Relaxed structures: GaAl3N4

In GaAl3N4, a fraction x of the Ga atoms was replaced by In. Every composition used one cell of 24 atoms with 3 of these sites, and the atoms and the lattice relaxed.

InGa2Al9N12 (P31m), relaxed in PBEsol (VASP):
{"group": "P31m", "cell": {"a": 5.471, "c": 10.18}, "sites": [["Al", "1a", 0, 0, 0.2499], ["Al", "2b", "1/3", "2/3", 0.25], ["Al", "3c", 0, 0.662, 0.0067], ["Al", "3c", 0, 0.6644, 0.4934], ["Ga", "2b", "1/3", "2/3", 0.7494], ["In", "1a", 0, 0, 0.7506], ["N", "1a", 0, 0, 0.0604], ["N", "1a", 0, 0, 0.5404], ["N", "2b", "1/3", "2/3", 0.0648], ["N", "2b", "1/3", "2/3", 0.5538], ["N", "3c", 0, 0.6408, 0.8209], ["N", "3c", 0, 0.6652, 0.3067]]}
